Relaxed structures: BaMoAsO6

The As and Mo atoms of BaMoAsO6 were arranged in different patterns on the sites that they share. All patterns used one cell of 18 atoms with 4 of these sites, and the atoms and the lattice relaxed.

BaMoAsO6 (P312), spin-polarized, relaxed in PBEsol (VASP) (doubtful):
{"group": "P312", "cell": {"a": 5.178, "c": 5.595}, "sites": [["As", "1b", 0, 0, 0.5], ["Ba", "1c", "1/3", "2/3", 0], ["Mo", "1f", "2/3", "1/3", 0.5], ["O", "6l", 0.3261, 0.0675, 0.3042]]}

BaMoAsO6 (P-31c), spin-polarized, relaxed in PBEsol (VASP) (doubtful):
{"group": "P-31c", "cell": {"a": 5.178, "c": 11.188}, "sites": [["As", "2d", "1/3", "2/3", 0.75], ["Ba", "2b", 0, 0, 0], ["Mo", "2c", "1/3", "2/3", 0.25], ["O", "12i", 0.0074, 0.4083, 0.6521]]}

BaMoAsO6 (P-31m), spin-polarized, unstable to distortion according to a learned potential, relaxed in PBEsol (VASP):
{"group": "P-31m", "cell": {"a": 5.057, "c": 11.622}, "sites": [["As", "2c", "1/3", "2/3", 0], ["Ba", "2e", 0, 0, 0.2448], ["Mo", "2d", "1/3", "2/3", 0.5], ["O", "6k", 0, 0.3684, 0.4043], ["O", "6k", 0, 0.3939, 0.9089]]}
